Relaxed structures: MoPt

One point defect at a time was put into strained MoPt: Mo vacancy; Pt-on-Mo antisite; Mo-on-Pt antisite. The perfect cell has 36 atoms. Its lattice was held, and the atoms relaxed.

MoPt (P-6m2), under -1% of biaxial strain in the (0001) plane, relaxed in PBEsol (VASP):
{"group": "P-6m2", "cell": {"a": 2.751, "c": 4.514}, "sites": [["Mo", "1f", "2/3", "1/3", 0.5], ["Pt", "1a", 0, 0, 0]]}

A neutral Mo vacancy in MoPt (P-6m2), under -1% of biaxial strain in the (0001) plane, 36-atom cell, relaxed in PBEsol (VASP):
{"group": "P-6m2", "cell": {"a": 8.254, "c": 9.028}, "sites": [["Mo", "1b", 0, 0, 0.5], ["Mo", "1c", "1/3", "2/3", 0], ["Mo", "1d", "1/3", "2/3", 0.5], ["Mo", "1e", "2/3", "1/3", 0], ["Mo", "1f", "2/3", "1/3", 0.5], ["Mo", "6l", 0.3273, 0.0015, 0], ["Mo", "6m", 0.0002, 0.3335, 0.5], ["Pt", "6n", 0.22, 0.11, 0.2504], ["Pt", "6n", 0.222, 0.444, 0.2485], ["Pt", "6n", 0.5556, 0.1112, 0.2481]]}

A neutral Pt-on-Mo antisite in MoPt (P-6m2), under -1% of biaxial strain in the (0001) plane, 36-atom cell, relaxed in PBEsol (VASP):
{"group": "P-6m2", "cell": {"a": 8.254, "c": 9.028}, "sites": [["Mo", "1b", 0, 0, 0.5], ["Mo", "1c", "1/3", "2/3", 0], ["Mo", "1d", "1/3", "2/3", 0.5], ["Mo", "1e", "2/3", "1/3", 0], ["Mo", "1f", "2/3", "1/3", 0.5], ["Mo", "6l", 0.3317, 0.0013, 0], ["Mo", "6m", 0.3338, 0.0006, 0.5], ["Pt", "1a", 0, 0, 0], ["Pt", "6n", 0.2221, 0.4443, 0.2501], ["Pt", "6n", 0.2225, 0.1113, 0.254], ["Pt", "6n", 0.5553, 0.1105, 0.2481]]}

A neutral Mo-on-Pt antisite in MoPt (P-6m2), under -1% of biaxial strain in the (0001) plane, 36-atom cell, relaxed in PBEsol (VASP):
{"group": "P-6m2", "cell": {"a": 8.254, "c": 9.028}, "sites": [["Mo", "1a", 0, 0, 0], ["Mo", "6n", 0.1104, 0.5552, 0.2488], ["Mo", "6n", 0.1109, 0.2218, 0.2529], ["Mo", "6n", 0.4429, 0.2214, 0.2503], ["Pt", "1b", 0, 0, 0.5], ["Pt", "1c", "1/3", "2/3", 0], ["Pt", "1d", "1/3", "2/3", 0.5], ["Pt", "1e", "2/3", "1/3", 0], ["Pt", "1f", "2/3", "1/3", 0.5], ["Pt", "6l", 0.3298, 0.0017, 0], ["Pt", "6m", 0.334, 0.0003, 0.5]]}
